Relaxed structures: GeSiO4

In GeSiO4, every Si atom was replaced by Ti, Sn or Hf. Each began in the structure of GeSiO4, and the atoms and the lattice relaxed within its symmetry.

GeSiO4 (P321), unstable to distortion according to a learned potential, relaxed in PBEsol (GPAW):
{"group": "P321", "cell": {"a": 5.105, "c": 8.977}, "sites": [["Ge", "2d", "1/3", "2/3", 0.4343], ["O", "2d", "1/3", "2/3", 0.2407], ["O", "3e", 0, 0.4145, 0], ["O", "3f", 0, 0.6514, 0.5], ["Si", "2d", "1/3", "2/3", 0.0603]]}

GeTiO4 (P321), relaxed in r2SCAN (VASP):
{"group": "P321", "cell": {"a": 5.297, "c": 9.582}, "sites": [["Ge", "2d", "1/3", "2/3", 0.441], ["O", "2d", "1/3", "2/3", 0.2601], ["O", "3e", 0, 0.3722, 0], ["O", "3f", 0, 0.6189, 0.5], ["Ti", "2d", "1/3", "2/3", 0.0716]]}

GeHfO4 (P321), relaxed in PBEsol (GPAW):
{"group": "P321", "cell": {"a": 5.406, "c": 10.161}, "sites": [["Ge", "2d", "1/3", "2/3", 0.445], ["Hf", "2d", "1/3", "2/3", 0.0809], ["O", "2d", "1/3", "2/3", 0.2728], ["O", "3e", 0, 0.3512, 0], ["O", "3f", 0, 0.6169, 0.5]]}

GeTiO4 (P321), held on the lattice of GeSiO4, relaxed in r2SCAN (VASP):
{"group": "P321", "cell": {"a": 5.104, "c": 8.888}, "sites": [["Ge", "2d", "1/3", "2/3", 0.4473], ["O", "2d", "1/3", "2/3", 0.2569], ["O", "3e", 0, 0.329, 0], ["O", "3f", 0, 0.6549, 0.5], ["Ti", "2d", "1/3", "2/3", 0.0603]]}

GeTiO4 (P321), held on the lattice of GeSiO4, relaxed in PBEsol (GPAW):
{"group": "P321", "cell": {"a": 5.104, "c": 8.977}, "sites": [["Ge", "2d", "1/3", "2/3", 0.4469], ["O", "2d", "1/3", "2/3", 0.2557], ["O", "3e", 0, 0.3301, 0], ["O", "3f", 0, 0.6639, 0.5], ["Ti", "2d", "1/3", "2/3", 0.0608]]}
